Monoclinic Ba2V2O7 from first principles

This crystal was built from Sr2V2O7 (C2/m) by replacing Sr by Ba.

Our DFT code relaxed the cell in r2SCAN, with our DFT code's soft PAW datasets, plane waves to 500 eV, Gaussian smearing of 0.02 eV. That geometry also served for the hybrid HSE06 (Quantum ESPRESSO). A copy was also relaxed with PBEsol (our DFT code) and the machine-learned potential PET-MAD-S 1.6.

Computing times, on virtual CPUs of a shared AMD EPYC server
Method | k-points | One run
r2SCAN (our DFT code) | 4×4×5 | 46 s on 1 CPU
PBEsol (our DFT code) | 4×4×5 | 24 s on 1 CPU
r2SCAN+D3(BJ) (our DFT code) | 4×4×5 | 26 s on 1 CPU
HSE06 (Quantum ESPRESSO) | 2×2×3 | not given
HSE06+BSE (VASP) | 4×4×5 | not given
PET-MAD-S 1.6 | n/a | under 1 s on 1 CPU
One run is the wall time to compute the 11-atom cell from scratch, at fixed geometry with those k-points, plus any analysis of its bands, orbitals and charges, which differs between methods. The time of a method with +BSE in its name includes its semilocal bands and screening, but not the run whose gap it borrows.

Property | r2SCAN | HSE06 | PBEsol | PET-MAD-S 1.6
Band gap (eV) | 3.71 | 4.89 | 3.32 | n/a
Formation energy (eV/atom) | −2.986 | n/a | −2.811 | n/a
Volume per atom (Å³) | 18.35 | n/a | 18.05 | 18.35
Mean static permittivity | 9.5 | n/a | 10.0 | n/a
Harmonic-mean hole mass (m_e) | 2.86 | n/a | 2.73 | n/a
Long-wavelength refractive index | 1.82 | n/a | 1.89 | n/a

In r2SCAN the gap is indirect; the valence edge is mainly O p; the conduction edge is mainly V d. Excitons were added by the Bethe-Salpeter equation (HSE06+BSE, in VASP), on PBEsol bands moved rigidly to the gap of HSE06. In tests, such excitons' binding energies lay up to 35% above those of published calculations. The ions are held still. In a polar crystal their screening weakens the real binding, at times severalfold if it is well under 1 eV. The equation's k-mesh and limited bands can put its refractive index 5% off, or 10% near the absorption edge. HSE06's gap is often 1 to 3 eV too narrow in a wide-gap crystal, and about 1 eV in a thin film, which puts the excitons too low by as much, and an index up to 15% too high. In HSE06+BSE, the lowest direct exciton's binding energy is 2.07 eV, the lowest bright exciton's energy is 3.38 eV and the mean refractive index at 589 nm is 1.94. The binding energy counts from the smallest direct gap, and that exciton is dark or weak.

A sample of this composition has been made, with a cell that fits P-1 (Sharma et al., 2018).

At 0 K, r2SCAN finds no imaginary vibration at the zone centre, though PBEsol finds it unstable against strain.

Monoclinic, C2/m (No. 12), with a = 8.005 Å, b = 10.130 Å, c = 5.053 Å, β = 99.8°
O 2c (0, 0, 1/2), 4i (0.646, 0, 0.281), 8j (0.243, 0.1368, 0.252)
V 4i (0.214, 0, 0.430)
Ba 4g (0, 0.2951, 0)

Ba has 6 O at 2.67 to 2.69 Å; V has 4 O at 1.68 to 1.81 Å.